Crystal record: GeHf5N8 (F-43m)

This crystal was modelled from GeSi5N8 (F-43m; itself made from Si3N4 by substitution) by replacing Si by Hf.

Method
We optimised the atoms and lattice with plane-wave PBEsol in Quantum ESPRESSO, keeping the symmetry. We then ran the hybrid HSE06@PBE (GPAW) and r2SCAN (VASP) on the result. For comparison we relaxed it with the machine-learned potential PET-OMAD-S.

Computing times, on virtual CPUs of a shared server
Method | k-points | One run
PBEsol (Quantum ESPRESSO) | 6×6×6 | 3.4 min on 4 CPUs
r2SCAN (VASP) | 6×6×6 | not given
HSE06@PBE (GPAW) | 3×3×3 | not given
PET-OMAD-S | n/a | under 1 s on 1 CPU
One run is the wall time to compute the 14-atom cell from scratch, at fixed geometry with those k-points, plus any analysis of its bands, orbitals and charges, which differs between methods.

Structure
The crystal is cubic (F-43m). Its primitive cell in POSCAR format:
GeHf5N8
1.0
4.452 0 4.452
0 -4.452 4.452
4.452 -4.452 0
N Hf Ge
8 5 1
Direct
0.8738 0.8738 0.8738
0.3838 0.8486 0.3838
0.8486 0.3838 0.3838
0.3838 0.3838 0.8486
0.3785 0.8738 0.8738
0.8738 0.8738 0.3785
0.3838 0.3838 0.3838
0.8738 0.3785 0.8738
0.1266 0.6245 0.6245
0.6245 0.6245 0.1266
0.6245 0.1266 0.6245
0.6245 0.6245 0.6245
0.25 0.25 0.25
0 0 0

Ge has 4 N at 1.95 Å.

Properties
Property | Method and value
Band gap (eV) | PBEsol gives 0.78, HSE06@PBE gives 1.84, r2SCAN gives 1.18
Formation energy (eV/atom) | PBEsol gives −1.479, PET-OMAD-S gives −1.482
Volume per atom (Å³) | PBEsol gives 12.61, PET-OMAD-S gives 12.49
Bulk modulus (GPa) | PET-OMAD-S gives 219

In PBEsol the gap is direct; the valence edge is mainly N p.

Stability
At 0 K, PET-OMAD-S finds no imaginary vibration at the zone centre.